Ga5N2As2Sb (R3m)

The starting structure is that of GaAs (F-43m), with 2/5 of the As replaced by N and 1/5 of the As replaced by Sb in one ordered arrangement.

Our DFT code relaxed the cell in r2SCAN, with our DFT code's soft PAW datasets, plane waves to 500 eV, Gaussian smearing of 0.1 eV. A copy was also relaxed with PBEsol (our DFT code) and the machine-learned potential PET-OMAD-S.

Computing times, on virtual CPUs of a shared AMD EPYC server
Method | k-points | One run
r2SCAN (our DFT code) | 9×9×9 | 2.9 min on 1 CPU
r2SCAN (VASP) | 9×9×9 | not given
PBEsol (our DFT code) | 9×9×9 | 2.1 min on 1 CPU
HLE17 (VASP) | 9×9×9 | not given
r2SCAN+SOC (our DFT code) | 9×9×9 | 2.8 min on 4 CPUs
HSE06 (our DFT code) | 9×9×9 | 2.1 min on 16 CPUs
PET-OMAD-S | n/a | under 1 s on 1 CPU
One run is the wall time to compute the 10-atom cell from scratch, at fixed geometry with those k-points, plus any analysis of its bands, orbitals and charges, which differs between methods.

The crystal is trigonal (R3m). Its primitive cell in POSCAR format:
Ga5N2As2Sb
1.0
1.8768 3.2507 0
-1.8768 3.2507 0
0 -2.1671 15.5477
N Ga As Sb
2 5 2 1
Direct
0.5458 0.5458 0.6373
0.1599 0.1599 0.4798
0.9931 0.9931 0.9794
0.5874 0.5874 0.7622
0.2014 0.2014 0.6043
0.8166 0.8166 0.4497
0.3983 0.3983 0.1948
0.9415 0.9415 0.8245
0.3469 0.3469 0.0408
0.759 0.759 0.2771

Formation energy (eV/atom): r2SCAN gives −0.070, PBEsol gives −0.003, PET-OMAD-S gives −0.027
Volume per atom (Å³): r2SCAN gives 18.97, PBEsol gives 18.84, PET-OMAD-S gives 18.72
Bulk modulus (GPa): PBEsol gives 79, PET-OMAD-S gives 78
Shear modulus (GPa): PBEsol gives 30, PET-OMAD-S gives 28
Debye temperature from elasticity (K): PBEsol gives 286, PET-OMAD-S gives 279
Highest TO phonon at Γ (cm⁻¹): r2SCAN gives 616, PBEsol gives 583, PET-OMAD-S gives 585

It has no band gap in r2SCAN.

At 0 K, r2SCAN finds no imaginary vibration at the zone centre.